Relaxed structures: Mg3Ag2Ga4Al2

Films of Mg3Ag2Ga4Al2 were cut with (0001) or (10-10) faces. Each has the bulk's composition, and bare surfaces. Indices refer to the conventional cell of the ordered crystal (P-3m1). The in-plane lattice was held at the bulk's, and all atoms relaxed.

The (0001) surface of Mg3Ag2Ga4Al2 (P-3m1), 12.2 Å film, relaxed in r2SCAN:
11
Lattice="4.3788 0 0 -2.1894 3.7922 0 0 0 23.3844" pbc="T T F"
Al 0 2.528 6.766
Ga 2.189 1.264 7.012
Mg 0 0 8.459
Ag 2.189 1.264 9.844
Ga 0 2.528 10.446
Mg 0 0 11.692
Ga 2.189 1.264 12.939
Ag 0 2.528 13.541
Mg 0 0 14.925
Ga 0 2.528 16.372
Al 2.189 1.264 16.619

The (0001) surface of Mg3Ag2Ga4Al2 (P-3m1), 12.2 Å film, relaxed in PBEsol:
11
Lattice="4.3922 0 0 -2.1961 3.8038 0 0 0 23.3844" pbc="T T F"
Al 0 2.536 6.828
Ga 2.196 1.268 7.052
Mg 0 0 8.514
Ag 2.196 1.268 9.87
Ga 0 2.536 10.413
Mg 0 0 11.692
Ga 2.196 1.268 12.971
Ag 0 2.536 13.514
Mg 0 0 14.87
Ga 0 2.536 16.333
Al 2.196 1.268 16.556

The (10-10) surface of Mg3Ag2Ga4Al2 (P-3m1), 7.6 Å film, relaxed in r2SCAN:
22
Lattice="4.3788 0 0 0 12.4304 0 0 0 19.3399" pbc="T T F"
Ga 0 2.844 6.287
Ga 0 7.955 6.327
Al 0 5.476 6.587
Ag 0 10.551 6.782
Mg 2.189 0.309 7.363
Mg 2.189 3.549 7.791
Mg 2.189 9.19 7.782
Ag 0 1.862 8.875
Al 0 7.14 8.923
Ga 0 4.542 9.107
Ga 0 11.578 9.136
Ga 2.189 0.853 10.204
Ga 2.189 7.888 10.233
Al 2.189 5.29 10.417
Ag 2.189 10.569 10.465
Mg 0 8.881 11.549
Mg 0 3.24 11.558
Mg 0 12.122 11.977
Ag 2.189 1.88 12.558
Al 2.189 6.954 12.753
Ga 2.189 4.475 13.013
Ga 2.189 9.587 13.053

The (10-10) surface of Mg3Ag2Ga4Al2 (P-3m1), 7.6 Å film, relaxed in PBEsol:
22
Lattice="4.3922 0 0 0 12.222 0 0 0 19.3399" pbc="T T F"
Ga 0 2.666 6.31
Ga 0 7.851 6.283
Al 0 5.352 6.604
Ag 0 10.436 6.73
Mg 2.196 0.287 7.292
Mg 2.196 3.464 7.824
Mg 2.196 9.101 7.76
Ag 0 1.801 8.911
Al 0 7.054 8.891
Ga 0 4.456 9.137
Ga 0 11.329 9.141
Ga 2.196 0.893 10.198
Ga 2.196 7.766 10.203
Al 2.196 5.168 10.449
Ag 2.196 10.421 10.428
Mg 0 8.758 11.516
Mg 0 3.121 11.58
Mg 0 11.935 12.048
Ag 2.196 1.786 12.61
Al 2.196 6.87 12.736
Ga 2.196 9.556 13.03
Ga 2.196 4.371 13.057
